Relaxed structures: In7NP6

One point defect at a time was put into In7NP6: P vacancy (site 3 of 3); In vacancy (site 3 of 4); In vacancy (site 4 of 4). The perfect cell has 28 atoms. Its lattice was held, and the atoms relaxed.

A neutral P vacancy (site 3 of 3) in In7NP6 (Imm2), 28-atom cell, relaxed in r2SCAN:
27
Lattice="-4.0842 0 -5.7386 -4.0842 0 5.7386 -2.0421 14.372 2.8693" pbc="T T T"
N -4.022 0.028 -4.376
In -6.105 8.135 -2.788
In -6.116 12.609 -2.803
In -6.068 3.446 -2.622
P -2.066 1.898 -1.454
P -6.096 5.88 -1.454
P -6.109 10.373 -1.454
In -4.242 1.853 0.016
In -8.165 10.44 0.044
In -4.076 6.046 0.087
In -8.136 6.096 0.054
In -4.079 10.339 0.083
In -8.231 1.808 0.157
N -4.176 0.099 1.324
P -8.156 8.264 1.428
P -4.085 12.518 1.402
P -8.179 12.672 1.353
P -4 3.917 1.505
P -8.161 3.959 1.497
P -4.074 8.195 1.459
In -6.122 0.024 2.487
In -2.096 0.247 2.455
In -6.074 4.063 2.944
In -6.122 8.324 2.936
In -6.146 12.682 2.91
P -6.117 6.184 4.334
P -6.138 10.492 4.292

A neutral In vacancy (site 3 of 4) in In7NP6 (Imm2), 28-atom cell, spin-polarized, relaxed in r2SCAN (doubtful: the result may have an error that comes from the set-up or the analysis):
27
Lattice="-4.0842 0 -5.7386 -4.0842 0 5.7386 -2.0421 14.372 2.8693" pbc="T T T"
N -4.083 0.046 -4.336
In -6.132 8.309 -2.817
In -6.124 12.664 -2.78
P -6.123 6.168 -1.459
P -6.101 1.983 -1.44
P -2.121 1.961 -1.411
P -6.125 10.458 -1.439
In -8.169 6.086 0.024
In -8.186 1.805 0.063
In -4.088 5.972 0.075
In -4.081 10.339 0.074
In -8.162 10.363 0.081
P -4.088 3.732 1.234
P -8.166 3.979 1.442
P -8.166 8.224 1.433
P -4.081 8.185 1.409
P -8.158 12.522 1.429
P -4.082 12.503 1.418
In -6.174 0.085 2.59
In -1.98 0.08 2.582
In -2.128 4.05 2.845
In -6.041 4.011 2.862
In -6.118 8.28 2.923
In -6.116 12.623 2.95
P -6.13 6.141 4.279
P -6.118 10.421 4.303
N -6.118 14.093 4.553

A neutral In vacancy (site 4 of 4) in In7NP6 (Imm2), 28-atom cell, spin-polarized, relaxed in r2SCAN:
27
Lattice="-4.0842 0 -5.7386 -4.0842 0 5.7386 -2.0421 14.372 2.8693" pbc="T T T"
N -4.453 0 -4.375
P -4.169 3.865 -4.296
In -6.161 8.331 -2.789
In -6.134 4.004 -2.682
P -2.043 1.214 -1.592
P -6.14 6.191 -1.378
P -6.212 10.507 -1.426
P -6.127 1.878 -1.297
In -4.066 10.702 -0.098
In -4.04 6.172 0.05
In -3.972 1.688 0.094
In -8.203 6.041 0.08
In -8.176 10.368 0.187
P -4.086 13.158 1.277
N -3.754 0 1.381
P -3.991 3.935 1.402
P -4.066 8.439 1.366
P -8.182 8.181 1.491
P -8.169 12.493 1.572
In -2.062 0 2.689
In -6.108 3.67 2.771
In -6.082 8.2 2.919
In -2.156 12.686 2.947
In -6.014 12.684 2.964
P -6.109 5.933 4.235
P -6.033 10.437 4.271
In -4.198 1.686 5.816
